Crystal record: CsKLi2Cl4 (Cmmm)

This crystal was modelled from CsK3Cl4 (Cmmm) by replacing 66.7% of the K by Li in an ordered pattern.

How was it computed?
We optimised the atoms and lattice with plane-wave r2SCAN in our DFT code, keeping the symmetry. For comparison we relaxed it with the hybrid HSE06 (VASP) and PBEsol (our DFT code).

Computing times, on virtual CPUs of a shared Intel Xeon server
Method | k-points | One run
r2SCAN (our DFT code) | 4×4×6 | 2 min on 1 CPU
PBEsol (our DFT code) | 4×4×6 | 1.7 min on 1 CPU
HISS+SOC (our DFT code) | 2×2×4 | 3.3 min on 4 CPUs
HSE06 (VASP) | 2×2×4 | not given
One run is the wall time to compute the 8-atom cell from scratch, at fixed geometry with those k-points, plus any analysis of its bands, orbitals and charges, which differs between methods. Semilocal runs correct the energies, forces and stresses of HISS+SOC (our DFT code) and HSE06 (VASP) for a coarse k-mesh, and a single run's time leaves them out.

A machine-learned potential finds that this structure, once disturbed, distorts and gains at least 212 meV per atom. The HSE06 k-mesh is coarse, which can put its gap about 0.05 eV off.

Where are the atoms?
The crystal is orthorhombic (Cmmm). Its primitive cell in extended XYZ format, in Å:
8
Lattice="0 -4.4139 -6.2021 0 -4.4139 6.2021 -4.3567 0 0" pbc="T T T"
Cl -2.178 -2.398 0
Cl -2.178 -6.43 0
Cl 0 -4.414 -2.981
Cl 0 -4.414 2.981
K 0 -4.414 0
Li -2.178 -2.207 3.101
Li -2.178 -2.207 -3.101
Cs 0 0 0

Cs has 6 Cl at 3.22 to 3.24 Å; K has 6 Cl at 2.97 to 2.98 Å; Li has 6 Cl at 3.10 to 3.11 Å.

What does the calculation predict?
Property | r2SCAN | HSE06 | PBEsol
Band gap (eV) | 4.88 | 5.47 | 4.15
Formation energy (eV/atom) | −1.907 | −1.749 | −1.711
Volume per atom (Å³) | 29.82 | 30.07 | 28.68
Harmonic-mean electron mass (m_e) | 0.503 | 0.502 | 0.489
Long-wavelength refractive index | 1.55 | n/a | 1.62

In r2SCAN the gap is direct; the valence edge is mainly Cl p; the conduction edge is mainly Li s and Cs s. HLE16 in the program VASP disagrees on the harmonic-mean electron mass, giving 0.657 m_e.

What is known of its stability?
At 0 K, r2SCAN finds it unstable, with imaginary vibration at the zone centre (down to 193i cm⁻¹).